Relaxed structures: WSnO4

In WSnO4, every Sn atom was replaced by Ti, Ge or Hf. Each began in the structure of WSnO4, and the atoms and the lattice relaxed within its symmetry.

WSnO4 (Pnna), relaxed in PBEsol (Quantum ESPRESSO):
{"group": "Pnna", "cell": {"a": 5.59, "b": 11.727, "c": 4.988}, "sites": [["O", "8e", 0.0936, 0.1041, 0.9007], ["O", "8e", 0.135, 0.7024, 0.0018], ["Sn", "4c", 0.25, 0, 0.22], ["W", "4d", 0.1507, 0.25, 0.75]]}

WGeO4 (Pnna), relaxed in PBEsol (Quantum ESPRESSO):
{"group": "Pnna", "cell": {"a": 5.524, "b": 11.413, "c": 4.974}, "sites": [["Ge", "4c", 0.25, 0, 0.1748], ["O", "8e", 0.0935, 0.0988, 0.9034], ["O", "8e", 0.1374, 0.702, 0.003], ["W", "4d", 0.1464, 0.25, 0.75]]}
